Orthorhombic Hf3ZrP3O from first principles

Hf3ZrP3O was built from Zr4N3O (Cmmm) by replacing N by P, then replacing 75% of the Zr by Hf in an ordered pattern.

Method
We optimised the atoms and lattice with plane-wave r2SCAN in VASP, keeping the symmetry. For comparison we relaxed it with PBEsol (VASP) and the machine-learned potential MACE-MPA-0.

Computing times, on virtual CPUs of a shared Intel Xeon server
Method | k-points | One run
r2SCAN (VASP) | 6×6×6 | 3.5 min on 12 CPUs
PBEsol (VASP) | 6×6×6 | 3.3 min on 6 CPUs
MACE-MPA-0 | n/a | under 1 s on 1 CPU
One run is the wall time to compute the 16-atom cell from scratch, at fixed geometry with those k-points, plus any analysis of its bands, orbitals and charges, which differs between methods.

A machine-learned potential finds that this structure, once disturbed, distorts and gains at least 19 meV per atom. The formation energy's elemental references include orthorhombic P. The density of states is a broadened average over interpolated bands, and can be 20% or more from the value at the Fermi level itself. The k-mesh alone can make changes of about 3% in the density of states, so its trend here is hardly resolved.

Structure
The crystal is orthorhombic (Imma). Its primitive cell in fractional coordinates:
a, b, c = 7.185, 7.185, 7.185 Å; α, β, γ = 60.03°, 89.85°, 119.85°
P 0.75 0.75 0
P 0.25 0.25 0
P 0.25 0.25 0.5
P 0.75 0.75 0.5
P 0.75 0.25 0
P 0.25 0.75 0
O 0.75 0.25 0.5
O 0.25 0.75 0.5
Hf 0 0.2577 0.7423
Hf 0.5 0.2423 0.2577
Hf 0.5143 0.25 0.7357
Hf 0.0143 0.75 0.7357
Hf 0.9857 0.25 0.2643
Hf 0.4857 0.75 0.2643
Zr 0.5 0.7716 0.7284
Zr 0 0.7284 0.2716

Properties
Property | r2SCAN | PBEsol | MACE-MPA-0
Formation energy (eV/atom) | −1.522 | −1.479 | −1.483
Volume per atom (Å³) | 16.42 | 16.06 | 16.48
Density of states within 0.4 eV of E_F (states/eV per atom) | 0.49 | 0.49 | n/a

It has no band gap in r2SCAN, and the states at the Fermi level are mainly Hf d and Zr d.

Stability
At 0 K, MACE-MPA-0 finds it unstable against strain.